Relaxed structures: CaAgAs

Films of CaAgAs with (11-20) faces were cut to different thicknesses. Each has the bulk's composition, and bare surfaces. Indices refer to the conventional cell of the ordered crystal (P63/mmc). The in-plane lattice was held at the bulk's, and all atoms relaxed.

The (11-20) surface of CaAgAs (P63/mmc), 4.4 Å film, relaxed in r2SCAN (VASP):
12
Lattice="7.7252 0 0 0 7.7958 0 0 0 15.2121" pbc="T T F"
Ag 1.048 1.949 6.341
Ag 6.678 5.847 6.341
As 6.159 1.949 6.586
As 1.566 5.847 6.586
Ca 3.863 0 6.869
Ca 3.863 3.898 6.869
Ca 0 0 8.343
Ca 0 3.898 8.343
As 2.297 1.949 8.626
As 5.428 5.847 8.626
Ag 4.91 1.949 8.871
Ag 2.815 5.847 8.871

The (11-20) surface of CaAgAs (P63/mmc), 4.4 Å film, relaxed in PBEsol (VASP):
12
Lattice="7.663 0 0 0 7.6698 0 0 0 15.2121" pbc="T T F"
Ag 1.065 1.917 6.378
Ag 6.598 5.752 6.378
As 6.137 1.917 6.569
As 1.526 5.752 6.569
Ca 3.831 0 6.852
Ca 3.831 3.835 6.852
Ca 0 0 8.36
Ca 0 3.835 8.36
As 2.306 1.917 8.643
As 5.357 5.752 8.643
Ag 4.897 1.917 8.834
Ag 2.766 5.752 8.834

The (11-20) surface of CaAgAs (P63/mmc), 6.6 Å film, relaxed in r2SCAN (VASP):
18
Lattice="7.7252 0 0 0 7.7958 0 0 0 17.4242" pbc="T T F"
As 6.057 1.949 6.251
As 1.668 5.847 6.251
Ag 0.839 1.949 6.614
Ag 6.886 5.847 6.614
Ca 3.863 0 6.746
Ca 3.863 3.898 6.746
Ca 0 0 8.712
As 2.518 1.949 8.712
Ag 5.352 1.949 8.712
Ca 0 3.898 8.712
Ag 2.373 5.847 8.712
As 5.208 5.847 8.712
Ca 3.863 0 10.678
Ca 3.863 3.898 10.678
Ag 0.839 1.949 10.81
Ag 6.886 5.847 10.81
As 6.057 1.949 11.173
As 1.668 5.847 11.173

The (11-20) surface of CaAgAs (P63/mmc), 6.6 Å film, relaxed in PBEsol (VASP):
18
Lattice="7.663 0 0 0 7.6698 0 0 0 17.4242" pbc="T T F"
As 6.066 1.917 6.284
As 1.597 5.752 6.284
Ag 0.903 1.917 6.624
Ag 6.76 5.752 6.624
Ca 3.831 0 6.729
Ca 3.831 3.835 6.729
Ca 0 0 8.712
As 2.538 1.917 8.712
Ag 5.278 1.917 8.712
Ca 0 3.835 8.712
Ag 2.385 5.752 8.712
As 5.125 5.752 8.712
Ca 3.831 0 10.695
Ca 3.831 3.835 10.695
Ag 0.903 1.917 10.8
Ag 6.76 5.752 10.8
As 6.066 1.917 11.14
As 1.597 5.752 11.14

The (11-20) surface of CaAgAs (P63/mmc), 8.8 Å film, relaxed in r2SCAN (VASP):
24
Lattice="7.7252 0 0 0 7.7958 0 0 0 19.6363" pbc="T T F"
As 6.113 1.949 6.41
As 1.612 5.847 6.41
Ag 0.917 1.949 6.501
Ag 6.809 5.847 6.501
Ca 3.863 0 6.735
Ca 3.863 3.898 6.735
Ca 0 0 8.621
As 2.537 1.949 8.563
Ca 0 3.898 8.621
As 5.188 5.847 8.563
Ag 5.202 1.949 8.823
Ag 2.523 5.847 8.823
Ag 1.339 1.949 10.813
Ag 6.386 5.847 10.813
Ca 3.863 0 11.015
Ca 3.863 3.898 11.015
As 6.399 1.949 11.073
As 1.326 5.847 11.073
Ca 0 0 12.902
Ca 0 3.898 12.902
Ag 4.779 1.949 13.135
Ag 2.946 5.847 13.135
As 2.25 1.949 13.226
As 5.475 5.847 13.226

The (11-20) surface of CaAgAs (P63/mmc), 8.8 Å film, relaxed in PBEsol (VASP):
24
Lattice="7.663 0 0 0 7.6698 0 0 0 19.6363" pbc="T T F"
As 6.09 1.917 6.427
As 1.573 5.752 6.427
Ag 0.939 1.917 6.55
Ag 6.724 5.752 6.55
Ca 3.831 0 6.746
Ca 3.831 3.835 6.746
As 2.538 1.917 8.593
As 5.125 5.752 8.593
Ca 0 0 8.654
Ca 0 3.835 8.654
Ag 5.163 1.917 8.817
Ag 2.5 5.752 8.817
Ag 1.331 1.917 10.82
Ag 6.332 5.752 10.82
Ca 3.831 0 10.982
As 6.369 1.917 11.044
Ca 3.831 3.835 10.982
As 1.294 5.752 11.044
Ca 0 0 12.891
Ca 0 3.835 12.891
Ag 4.77 1.917 13.086
Ag 2.893 5.752 13.086
As 2.259 1.917 13.21
As 5.404 5.752 13.21

The (11-20) surface of CaAgAs (P63/mmc), 11.1 Å film, relaxed in r2SCAN (VASP):
30
Lattice="7.7252 0 0 0 7.7958 0 0 0 21.8485" pbc="T T F"
As 6.101 1.949 6.293
As 1.624 5.847 6.293
Ag 0.884 1.949 6.583
Ag 6.841 5.847 6.583
Ca 3.863 0 6.699
Ca 3.863 3.898 6.699
As 2.552 1.949 8.64
As 5.173 5.847 8.64
Ca 0 0 8.7
Ag 5.219 1.949 8.702
Ca 0 3.898 8.7
Ag 2.507 5.847 8.702
Ca 3.863 0 10.924
Ag 1.294 1.949 10.924
As 6.426 1.949 10.924
Ca 3.863 3.898 10.924
As 1.299 5.847 10.924
Ag 6.431 5.847 10.924
Ca 0 0 13.148
Ag 5.219 1.949 13.147
Ca 0 3.898 13.148
Ag 2.507 5.847 13.147
As 2.552 1.949 13.209
As 5.173 5.847 13.209
Ca 3.863 0 15.15
Ca 3.863 3.898 15.15
Ag 0.884 1.949 15.265
Ag 6.841 5.847 15.265
As 6.101 1.949 15.556
As 1.624 5.847 15.556

The (11-20) surface of CaAgAs (P63/mmc), 11.1 Å film, relaxed in PBEsol (VASP):
30
Lattice="7.663 0 0 0 7.6698 0 0 0 21.8485" pbc="T T F"
As 6.094 1.917 6.342
As 1.568 5.752 6.342
Ag 0.94 1.917 6.594
Ag 6.723 5.752 6.594
Ca 3.831 0 6.706
Ca 3.831 3.835 6.706
Ca 0 0 8.7
As 2.548 1.917 8.665
Ag 5.172 1.917 8.72
Ca 0 3.835 8.7
Ag 2.491 5.752 8.72
As 5.115 5.752 8.665
Ca 3.831 0 10.924
Ag 1.283 1.917 10.924
As 6.38 1.917 10.924
Ca 3.831 3.835 10.924
As 1.283 5.752 10.924
Ag 6.38 5.752 10.924
Ca 0 0 13.149
Ag 5.172 1.917 13.128
Ca 0 3.835 13.149
Ag 2.491 5.752 13.128
As 2.548 1.917 13.184
As 5.115 5.752 13.184
Ca 3.831 0 15.143
Ca 3.831 3.835 15.143
Ag 0.94 1.917 15.254
Ag 6.723 5.752 15.254
As 6.094 1.917 15.506
As 1.568 5.752 15.506
